Relaxed structures: TiO2

Films of TiO2 with (110) faces were cut to different thicknesses. Each has the bulk's composition, and bare surfaces. The in-plane lattice was held at the bulk's, and all atoms relaxed.

The (110) surface of TiO2 (I41/amd), 4.0 Å film, relaxed in r2SCAN (VASP):
9
Lattice="5.4921 -0.0015 0 -2.6091 4.6761 0 0 0 15.6681" pbc="T T F"
O 4.276 0.991 6.432
O -1.393 3.683 6.432
Ti 2.746 -0.001 6.662
O 2.275 1.269 7.834
Ti -1.305 2.338 7.834
O 0.608 3.405 7.834
Ti 1.441 2.337 9.006
O -0.206 1.557 9.236
O 3.089 3.118 9.236

The (110) surface of TiO2 (I41/amd), 5.3 Å film, relaxed in r2SCAN (VASP):
12
Lattice="5.4921 -0.0015 0 -2.6091 4.6761 0 0 0 17.0022" pbc="T T F"
O 4.228 0.944 6.319
O -1.345 3.73 6.319
Ti 2.746 -0.001 6.874
Ti -1.305 2.338 7.53
O 2.382 1.378 7.956
O 0.501 3.296 7.956
O -0.364 1.379 9.046
O 3.247 3.295 9.046
Ti 1.441 2.337 9.472
Ti 0 0 10.128
O 1.482 0.945 10.683
O 1.401 3.73 10.683

The (110) surface of TiO2 (I41/amd), 6.7 Å film, relaxed in r2SCAN (VASP):
15
Lattice="5.4921 -0.0015 0 -2.6091 4.6761 0 0 0 18.3362" pbc="T T F"
O 4.28 0.966 6.372
O -1.397 3.708 6.372
Ti 2.746 -0.001 6.73
Ti -1.305 2.338 7.668
O 2.362 1.366 7.822
O 0.521 3.308 7.822
O -0.273 1.381 9.168
Ti 1.441 2.337 9.168
O 3.156 3.294 9.168
O 1.784 1.044 10.514
O 1.099 3.631 10.514
Ti 0 0 10.668
Ti 2.746 -0.001 11.606
O 4.375 0.797 11.964
O -1.492 3.877 11.964

The (110) surface of TiO2 (I41/amd), 6.7 Å film, relaxed in LDA (CP2K):
15
Lattice="5.418 -0.0059 0 -2.5777 4.6197 0 0 0 18.3362" pbc="T T F"
O 4.238 0.95 6.415
O -1.398 3.664 6.415
Ti 2.709 -0.003 6.751
Ti -1.289 2.31 7.692
O 2.33 1.343 7.839
O 0.51 3.27 7.839
O -0.272 1.363 9.168
Ti 1.42 2.307 9.168
O 3.113 3.251 9.168
O 1.762 1.027 10.497
O 1.078 3.587 10.497
Ti 0 0 10.644
Ti 2.709 -0.003 11.585
O 4.323 0.798 11.921
O -1.482 3.816 11.921
